Relaxed structures: Mo2C

In Mo2C, one C atom in 9 (site 2 of 2) was replaced by O, P or Ge. All runs used one cell of 27 atoms, in which the atoms and the lattice relaxed.

Mo2C (P-31m), relaxed in vdW-DF3-opt1 (Quantum ESPRESSO, second run):
{"group": "P-31m", "cell": {"a": 5.199, "c": 4.744}, "sites": [["C", "1a", 0, 0, 0], ["C", "2d", "1/3", "2/3", 0.5], ["Mo", "6k", 0, 0.3333, 0.7517]]}

Mo2C (P-31m), relaxed in r2SCAN+SOC (our DFT code):
{"group": "P-31m", "cell": {"a": 5.214, "c": 4.755}, "sites": [["C", "1a", 0, 0, 0], ["C", "2d", "1/3", "2/3", 0.5], ["Mo", "6k", 0, 0.3337, 0.2481]]}

Mo2C (P-31m), relaxed in HSEsol (our DFT code):
{"group": "P-31m", "cell": {"a": 5.152, "c": 4.702}, "sites": [["C", "1a", 0, 0, 0], ["C", "2d", "1/3", "2/3", 0.5], ["Mo", "6k", 0, 0.3331, 0.7512]]}

O substituting for C (site 2 of 2) in Mo2C (P-31m), 1 in 9, relaxed in r2SCAN (our DFT code):
{"group": "R32", "cell": {"a": 9.041, "c": 14.267}, "sites": [["C", "6c", 0, 0, 0.3325], ["C", "9d", 0, 0.3333, 0], ["C", "9e", 0, 0.668, 0.5], ["Mo", "18f", 0.1034, 0.5593, 0.7497], ["Mo", "18f", 0.1098, 0.2226, 0.7506], ["Mo", "18f", 0.1104, 0.5542, 0.0833], ["O", "3a", 0, 0, 0]]}

O substituting for C (site 2 of 2) in Mo2C (P-31m), 1 in 9, relaxed in PBEsol (our DFT code):
{"group": "R32", "cell": {"a": 8.976, "c": 14.212}, "sites": [["C", "6c", 0, 0, 0.3328], ["C", "9d", 0, 0.3332, 0], ["C", "9e", 0, 0.6675, 0.5], ["Mo", "18f", 0.105, 0.5585, 0.75], ["Mo", "18f", 0.1103, 0.5546, 0.0834], ["Mo", "18f", 0.1105, 0.2227, 0.7503], ["O", "3a", 0, 0, 0]]}

O substituting for C (site 2 of 2) in Mo2C (P-31m), 1 in 9, relaxed in vdW-DF3-opt1 (Quantum ESPRESSO, second run):
{"group": "R32", "cell": {"a": 9.009, "c": 14.245}, "sites": [["C", "6c", 0, 0, 0.3327], ["C", "9d", 0, 0.3332, 0], ["C", "9e", 0, 0.6676, 0.5], ["Mo", "18f", 0.1048, 0.5586, 0.7501], ["Mo", "18f", 0.1102, 0.2226, 0.7505], ["Mo", "18f", 0.1104, 0.5545, 0.0835], ["O", "3a", 0, 0, 0]]}

O substituting for C (site 2 of 2) in Mo2C (P-31m), 1 in 9, relaxed in r2SCAN+SOC (our DFT code):
{"group": "R32", "cell": {"a": 9.04, "c": 14.27}, "sites": [["C", "6c", 0, 0, 0.3324], ["C", "9d", 0, 0.3333, 0], ["C", "9e", 0, 0.668, 0.5], ["Mo", "18f", 0.1033, 0.5593, 0.7497], ["Mo", "18f", 0.1099, 0.2227, 0.7505], ["Mo", "18f", 0.1104, 0.5543, 0.0832], ["O", "3a", 0, 0, 0]]}

O substituting for C (site 2 of 2) in Mo2C (P-31m), 1 in 9, relaxed in HSE06 (our DFT code):
{"group": "R32", "cell": {"a": 8.983, "c": 14.16}, "sites": [["C", "6c", 0, 0, 0.3323], ["C", "9d", 0, 0.3336, 0], ["C", "9e", 0, 0.6685, 0.5], ["Mo", "18f", 0.1028, 0.56, 0.7489], ["Mo", "18f", 0.1096, 0.2225, 0.7507], ["Mo", "18f", 0.1102, 0.5542, 0.0829], ["O", "3a", 0, 0, 0]]}

O substituting for C (site 2 of 2) in Mo2C (P-31m), 1 in 9, relaxed in HSEsol (our DFT code):
{"group": "R32", "cell": {"a": 8.934, "c": 14.096}, "sites": [["C", "6c", 0, 0, 0.3325], ["C", "9d", 0, 0.3335, 0], ["C", "9e", 0, 0.6683, 0.5], ["Mo", "18f", 0.1037, 0.56, 0.749], ["Mo", "18f", 0.1098, 0.2225, 0.7507], ["Mo", "18f", 0.1101, 0.5544, 0.083], ["O", "3a", 0, 0, 0]]}

P substituting for C (site 2 of 2) in Mo2C (P-31m), 1 in 9, relaxed in r2SCAN (our DFT code):
{"group": "R32", "cell": {"a": 9.147, "c": 14.338}, "sites": [["C", "6c", 0, 0, 0.3301], ["C", "9d", 0, 0.3398, 0], ["C", "9e", 0, 0.6649, 0.5], ["Mo", "18f", 0.0934, 0.538, 0.7561], ["Mo", "18f", 0.1056, 0.8853, 0.4152], ["Mo", "18f", 0.1108, 0.2224, 0.7502], ["P", "3a", 0, 0, 0]]}

P substituting for C (site 2 of 2) in Mo2C (P-31m), 1 in 9, relaxed in PBEsol (our DFT code):
{"group": "R32", "cell": {"a": 9.09, "c": 14.276}, "sites": [["C", "6c", 0, 0, 0.3299], ["C", "9d", 0, 0.3396, 0], ["C", "9e", 0, 0.6655, 0.5], ["Mo", "18f", 0.0928, 0.5387, 0.7559], ["Mo", "18f", 0.1057, 0.8856, 0.415], ["Mo", "18f", 0.1105, 0.5548, 0.4169], ["P", "3a", 0, 0, 0]]}

P substituting for C (site 2 of 2) in Mo2C (P-31m), 1 in 9, relaxed in vdW-DF3-opt1 (Quantum ESPRESSO, second run):
{"group": "R32", "cell": {"a": 9.119, "c": 14.319}, "sites": [["C", "6c", 0, 0, 0.3299], ["C", "9d", 0, 0.3397, 0], ["C", "9e", 0, 0.6653, 0.5], ["Mo", "18f", 0.0928, 0.5382, 0.7562], ["Mo", "18f", 0.1056, 0.8854, 0.4151], ["Mo", "18f", 0.1107, 0.2226, 0.7504], ["P", "3a", 0, 0, 0]]}

P substituting for C (site 2 of 2) in Mo2C (P-31m), 1 in 9, relaxed in r2SCAN+SOC (our DFT code):
{"group": "R32", "cell": {"a": 9.147, "c": 14.339}, "sites": [["C", "6c", 0, 0, 0.33], ["C", "9d", 0, 0.3399, 0], ["C", "9e", 0, 0.6649, 0.5], ["Mo", "18f", 0.0935, 0.538, 0.7561], ["Mo", "18f", 0.1056, 0.8855, 0.4153], ["Mo", "18f", 0.1105, 0.2223, 0.7504], ["P", "3a", 0, 0, 0]]}

P substituting for C (site 2 of 2) in Mo2C (P-31m), 1 in 9, relaxed in HSE06 (our DFT code):
{"group": "R32", "cell": {"a": 9.087, "c": 14.234}, "sites": [["C", "6c", 0, 0, 0.3303], ["C", "9d", 0, 0.3398, 0], ["C", "9e", 0, 0.6651, 0.5], ["Mo", "18f", 0.0937, 0.538, 0.7559], ["Mo", "18f", 0.1059, 0.8853, 0.4152], ["Mo", "18f", 0.1107, 0.5557, 0.4164], ["P", "3a", 0, 0, 0]]}

P substituting for C (site 2 of 2) in Mo2C (P-31m), 1 in 9, relaxed in HSEsol (our DFT code):
{"group": "R32", "cell": {"a": 9.039, "c": 14.168}, "sites": [["C", "6c", 0, 0, 0.3303], ["C", "9d", 0, 0.3397, 0], ["C", "9e", 0, 0.6651, 0.5], ["Mo", "18f", 0.0938, 0.5382, 0.756], ["Mo", "18f", 0.1059, 0.8854, 0.4152], ["Mo", "18f", 0.1107, 0.5557, 0.4164], ["P", "3a", 0, 0, 0]]}

Ge substituting for C (site 2 of 2) in Mo2C (P-31m), 1 in 9, relaxed in r2SCAN (our DFT code):
{"group": "R32", "cell": {"a": 9.173, "c": 14.443}, "sites": [["C", "6c", 0, 0, 0.3284], ["C", "9d", 0, 0.3402, 0], ["C", "9e", 0, 0.6646, 0.5], ["Ge", "3a", 0, 0, 0], ["Mo", "18f", 0.0845, 0.5295, 0.7604], ["Mo", "18f", 0.1043, 0.8834, 0.4132], ["Mo", "18f", 0.1098, 0.2228, 0.7505]]}

Ge substituting for C (site 2 of 2) in Mo2C (P-31m), 1 in 9, relaxed in PBEsol (our DFT code):
{"group": "R32", "cell": {"a": 9.116, "c": 14.369}, "sites": [["C", "6c", 0, 0, 0.3283], ["C", "9d", 0, 0.3399, 0], ["C", "9e", 0, 0.6654, 0.5], ["Ge", "3a", 0, 0, 0], ["Mo", "18f", 0.0843, 0.5306, 0.7598], ["Mo", "18f", 0.1044, 0.884, 0.4133], ["Mo", "18f", 0.1098, 0.5537, 0.4171]]}

Ge substituting for C (site 2 of 2) in Mo2C (P-31m), 1 in 9, relaxed in vdW-DF3-opt1 (Quantum ESPRESSO, second run):
{"group": "R32", "cell": {"a": 9.143, "c": 14.413}, "sites": [["C", "6c", 0, 0, 0.3285], ["C", "9d", 0, 0.3399, 0], ["C", "9e", 0, 0.6651, 0.5], ["Ge", "3a", 0, 0, 0], ["Mo", "18f", 0.0847, 0.5304, 0.7601], ["Mo", "18f", 0.1044, 0.8839, 0.4133], ["Mo", "18f", 0.1101, 0.2232, 0.7506]]}

Ge substituting for C (site 2 of 2) in Mo2C (P-31m), 1 in 9, relaxed in r2SCAN+SOC (our DFT code):
{"group": "R32", "cell": {"a": 9.177, "c": 14.43}, "sites": [["C", "6c", 0, 0, 0.3283], ["C", "9d", 0, 0.3403, 0], ["C", "9e", 0, 0.6646, 0.5], ["Ge", "3a", 0, 0, 0], ["Mo", "18f", 0.0843, 0.5295, 0.7602], ["Mo", "18f", 0.1042, 0.8836, 0.4133], ["Mo", "18f", 0.1096, 0.2229, 0.7506]]}

Ge substituting for C (site 2 of 2) in Mo2C (P-31m), 1 in 9, relaxed in HSE06 (our DFT code):
{"group": "R32", "cell": {"a": 9.118, "c": 14.331}, "sites": [["C", "6c", 0, 0, 0.3283], ["C", "9d", 0, 0.3403, 0], ["C", "9e", 0, 0.6647, 0.5], ["Ge", "3a", 0, 0, 0], ["Mo", "18f", 0.0837, 0.5295, 0.7601], ["Mo", "18f", 0.1045, 0.8831, 0.413], ["Mo", "18f", 0.1101, 0.2232, 0.7502]]}

Ge substituting for C (site 2 of 2) in Mo2C (P-31m), 1 in 9, relaxed in HSEsol (our DFT code):
{"group": "R32", "cell": {"a": 9.069, "c": 14.262}, "sites": [["C", "6c", 0, 0, 0.3285], ["C", "9d", 0, 0.3402, 0], ["C", "9e", 0, 0.6648, 0.5], ["Ge", "3a", 0, 0, 0], ["Mo", "18f", 0.0842, 0.5301, 0.7599], ["Mo", "18f", 0.1046, 0.8834, 0.4132], ["Mo", "18f", 0.1101, 0.5536, 0.4169]]}
